Relaxed structures: La2Fe17

Biaxial strain was applied to La2Fe17 in the (0001) plane. Positive strain is tensile. The atoms and the rest of the lattice relaxed, so that the only stress is the imposed one.

La2Fe17 (R-3m), -2% biaxial strain in the (0001) plane, spin-polarized, relaxed in PBEsol:
{"group": "R-3m", "cell": {"a": 8.189, "c": 12.446}, "sites": [["Fe", "6c", 0, 0, 0.0934], ["Fe", "9d", 0, 0.5, 0.5], ["Fe", "18f", 0, 0.2902, 0], ["Fe", "18h", 0.0031, 0.5015, 0.8392], ["La", "6c", 0, 0, 0.3411]]}

La2Fe17 (R-3m), -1% biaxial strain in the (0001) plane, spin-polarized, relaxed in PBEsol:
{"group": "R-3m", "cell": {"a": 8.272, "c": 12.292}, "sites": [["Fe", "6c", 0, 0, 0.094], ["Fe", "9d", 0, 0.5, 0.5], ["Fe", "18f", 0, 0.287, 0], ["Fe", "18h", 0.0037, 0.5018, 0.839], ["La", "6c", 0, 0, 0.3416]]}

La2Fe17 (R-3m), +1% biaxial strain in the (0001) plane, spin-polarized, relaxed in PBEsol:
{"group": "R-3m", "cell": {"a": 8.439, "c": 12.049}, "sites": [["Fe", "6c", 0, 0, 0.0955], ["Fe", "9d", 0, 0.5, 0.5], ["Fe", "18f", 0, 0.283, 0], ["Fe", "18h", 0.0055, 0.5027, 0.8411], ["La", "6c", 0, 0, 0.3436]]}

La2Fe17 (R-3m), +2% biaxial strain in the (0001) plane, spin-polarized, relaxed in PBEsol:
{"group": "R-3m", "cell": {"a": 8.523, "c": 11.931}, "sites": [["Fe", "6c", 0, 0, 0.0967], ["Fe", "9d", 0, 0.5, 0.5], ["Fe", "18f", 0, 0.2818, 0], ["Fe", "18h", 0.0064, 0.5032, 0.843], ["La", "6c", 0, 0, 0.3448]]}

La2Fe17 (R-3m), +2% biaxial strain in the (0001) plane, other dimensions held, spin-polarized, relaxed in PBEsol:
{"group": "R-3m", "cell": {"a": 8.523, "c": 12.172}, "sites": [["Fe", "6c", 0, 0, 0.0965], ["Fe", "9d", 0, 0.5, 0.5], ["Fe", "18f", 0, 0.2829, 0], ["Fe", "18h", 0.0056, 0.5028, 0.8422], ["La", "6c", 0, 0, 0.3436]]}
